Relaxed structures: WMo2C3

The amount of Nb in WMo2C3 was varied, by putting it in place of one Mo atom in cells of 24 and 12 atoms. In each cell the atoms and the lattice relaxed.

Nb substituting for Mo in WMo2C3 (P-6m2), 12.5% Nb, relaxed in r2SCAN (VASP):
{"group": "P3m1", "cell": {"a": 5.848, "c": 8.503}, "sites": [["C", "1a", 0, 0, 0.1673], ["C", "1a", 0, 0, 0.4992], ["C", "1a", 0, 0, 0.8331], ["C", "3d", 0.5007, 0.0014, 0.833], ["C", "3d", 0.5012, 0.0023, 0.1634], ["C", "3d", 0.5014, 0.0028, 0.5039], ["Mo", "1b", "1/3", "2/3", 0.667], ["Mo", "3d", 0.3325, 0.1663, 0.3337], ["Mo", "3d", 0.3343, 0.1672, 0.6665], ["Nb", "1b", "1/3", "2/3", 0.3339], ["W", "1b", "1/3", "2/3", 0.9994], ["W", "3d", 0.3342, 0.1671, 0.9996]]}

Nb substituting for Mo in WMo2C3 (P-6m2), 12.5% Nb, relaxed in PBEsol (GPAW):
{"group": "P3m1", "cell": {"a": 5.802, "c": 8.457}, "sites": [["C", "1a", 0, 0, 0.1677], ["C", "1a", 0, 0, 0.4992], ["C", "1a", 0, 0, 0.8327], ["C", "3d", 0.5006, 0.0011, 0.8327], ["C", "3d", 0.5012, 0.0024, 0.164], ["C", "3d", 0.5014, 0.0029, 0.5036], ["Mo", "1b", "1/3", "2/3", 0.6668], ["Mo", "3d", 0.3328, 0.1664, 0.3339], ["Mo", "3d", 0.3341, 0.1671, 0.6664], ["Nb", "1b", "1/3", "2/3", 0.334], ["W", "1b", "1/3", "2/3", 0.9995], ["W", "3d", 0.3341, 0.167, 0.9996]]}

Nb substituting for Mo in WMo2C3 (P-6m2), 25% Nb, relaxed in r2SCAN (VASP):
12
Lattice="2.9346 0 0 -1.4673 2.5415 0 0 0 17.0364" pbc="T T T"
C 0 1.694 1.335
Nb 0 0 2.843
C 0 1.694 4.35
Mo 0 0 5.702
C 0 1.694 7.135
W 0 0 8.533
C 0 1.694 9.95
Mo 0 0 11.362
C 0 1.694 12.766
Mo 0 0 14.178
C 0 1.694 15.575
W 0 0 17.008

Nb substituting for Mo in WMo2C3 (P-6m2), 25% Nb, relaxed in PBEsol (GPAW):
12
Lattice="2.9108 0 0 -1.4554 2.5209 0 0 0 16.944" pbc="T T T"
C 0 1.681 1.333
Nb 0 0 2.828
C 0 1.681 4.322
Mo 0 0 5.672
C 0 1.681 7.091
W 0 0 8.487
C 0 1.681 9.899
Mo 0 0 11.301
C 0 1.681 12.697
Mo 0 0 14.1
C 0 1.681 15.49
W 0 0 16.915
